Monoclinic Sb3N5 from first principles

Sb3N5 was built from P3N5 (Cc) by replacing P by Sb.

Method
VASP relaxed the cell in HSE06, with PBE PAW potentials (N, Sb_GW), a 520 eV cutoff, Gaussian smearing of 0.02 eV, 25% exact exchange screened at 0.2 1/Å, and energies, forces and stresses corrected to twice the k-points along each axis by r2SCAN's change. A copy was also relaxed with r2SCAN (VASP).

Computing times, on virtual CPUs of a shared AMD EPYC server
Method | k-points | One run
HSE06 (VASP) | 3×3×2 | 7.7 min on 16 CPUs
r2SCAN (VASP) | 5×5×3 | 6.5 min on 2 CPUs
SCAN (VASP) | 5×5×3 | 9.4 min on 2 CPUs
revPBE0 (VASP) | 3×3×2 | 5.6 min on 12 CPUs
One run is the wall time to compute the 16-atom cell from scratch, at fixed geometry with those k-points, plus any analysis of its bands, orbitals and charges, which differs between methods. Semilocal runs correct the energies, forces and stresses of HSE06 (VASP) for a coarse k-mesh, and a single run's time leaves them out.

The cell's proportions changed by 33% as it relaxed. A machine-learned potential finds that this structure, once disturbed, distorts and gains at least 89 meV per atom. Spin-orbit coupling is left out of the properties listed below, though the crystal holds Sb. The HSE06 k-mesh is coarse, which can put its gap about 0.05 eV off.

Structure
The crystal is monoclinic (C2/c). Its primitive cell in POSCAR format:
Sb3N5
1.0
5.2798 -2.9268 0.0376
5.2798 2.9268 0.0376
-5.1222 0 8.8506
N Sb
10 6
Direct
0.6737 0.9647 0.0048
0.9647 0.6737 0.5048
0.7323 0.993 0.3315
0.993 0.7323 0.8315
0.2694 0.0088 0.1773
0.0088 0.2694 0.6773
0.328 0.0371 0.5039
0.0371 0.328 0.0039
0.5009 0.5009 0.7544
0.5009 0.5009 0.2544
0.9471 0.0546 0.0044
0.0546 0.9471 0.5044
0.4599 0.1774 0.1574
0.1774 0.4599 0.6574
0.5419 0.8243 0.3514
0.8243 0.5419 0.8514

Properties
Property | HSE06 | r2SCAN
Band gap (eV) | 1.15 | 0.23
Formation energy (eV/atom) | 0.950 | 0.830
Volume per atom (Å³) | 17.17 | 17.18

In HSE06 the valence edge is mainly N p; the conduction edge is mainly Sb s and N s. revPBE0 typically makes a semiconductor's gap 0.6 eV too wide. The hybrid revPBE0 in the program VASP disagrees on the band gap, giving 1.84 eV. VdW-DF2 in the program VASP disagrees on the volume per atom, giving 18.91 Å³.

Stability
At 0 K, PBEsol in the program VASP finds it unstable, with imaginary vibration at the zone centre (down to 216i cm⁻¹). In HSE06 it is unstable against its elements.